Relaxed structures: HfTiN

Films of HfTiN with (010) faces were cut to different thicknesses. Each has the bulk's composition, and bare surfaces. Indices refer to the conventional cell of the ordered crystal (Cmmm). The in-plane lattice was held at the bulk's, and all atoms relaxed.

HfTiN (Cmmm), relaxed in PBE (VASP):
{"group": "Cmmm", "cell": {"a": 7.036, "b": 7.544, "c": 3.152}, "sites": [["Hf", "4i", 0, 0.2916, 0], ["N", "2a", 0, 0, 0], ["N", "2c", 0, 0.5, 0.5], ["Ti", "4h", 0.199, 0, 0.5]]}

The (010) surface of HfTiN (Cmmm), 3.8 Å film, relaxed in PBE (VASP):
6
Lattice="3.1517 0 0 0 7.0364 0 0 0 16.1439" pbc="T T F"
Hf 0 0 6.641
N 1.576 0 8.072
Ti 1.576 2.166 8.072
N 0 3.518 8.072
Ti 1.576 4.871 8.072
Hf 0 0 9.503

The (010) surface of HfTiN (Cmmm), 7.5 Å film, relaxed in PBE (VASP):
12
Lattice="3.1517 0 0 0 7.0364 0 0 0 19.916" pbc="T T F"
Hf 0 0 6.679
Ti 1.576 2.141 8.021
N 0 3.518 7.973
Ti 1.576 4.895 8.021
N 1.576 0 8.152
Hf 0 0 9.669
Hf 0 3.518 10.247
N 1.576 3.518 11.764
N 0 0 11.943
Ti 1.576 1.377 11.895
Ti 1.576 5.659 11.895
Hf 0 3.518 13.237

The (010) surface of HfTiN (Cmmm), 11.3 Å film, relaxed in PBE (VASP):
18
Lattice="3.1517 0 0 0 7.0364 0 0 0 23.688" pbc="T T F"
Hf 0 0 6.64
N 0 3.518 7.995
N 1.576 0 8.11
Ti 1.576 2.147 8.057
Ti 1.576 4.889 8.057
Hf 0 0 9.64
Hf 0 3.518 10.27
N 0 0 11.844
Ti 1.576 1.401 11.844
N 1.576 3.518 11.844
Ti 1.576 5.636 11.844
Hf 0 3.518 13.418
Hf 0 0 14.048
N 1.576 0 15.578
Ti 1.576 2.147 15.631
Ti 1.576 4.889 15.631
N 0 3.518 15.693
Hf 0 0 17.048

The (010) surface of HfTiN (Cmmm), 15.1 Å film, relaxed in PBE (VASP):
24
Lattice="3.1517 0 0 0 7.0364 0 0 0 27.4601" pbc="T T F"
Hf 0 0 6.646
N 0 3.518 7.99
N 1.576 0 8.116
Ti 1.576 2.147 8.053
Ti 1.576 4.889 8.053
Hf 0 0 9.647
Hf 0 3.518 10.264
N 1.576 3.518 11.83
N 0 0 11.85
Ti 1.576 1.396 11.859
Ti 1.576 5.64 11.859
Hf 0 3.518 13.402
Hf 0 0 14.058
N 1.576 0 15.63
Ti 1.576 2.122 15.601
N 0 3.518 15.61
Ti 1.576 4.914 15.601
Hf 0 0 17.196
Hf 0 3.518 17.813
N 1.576 3.518 19.345
Ti 1.576 1.371 19.407
Ti 1.576 5.666 19.407
N 0 0 19.47
Hf 0 3.518 20.814
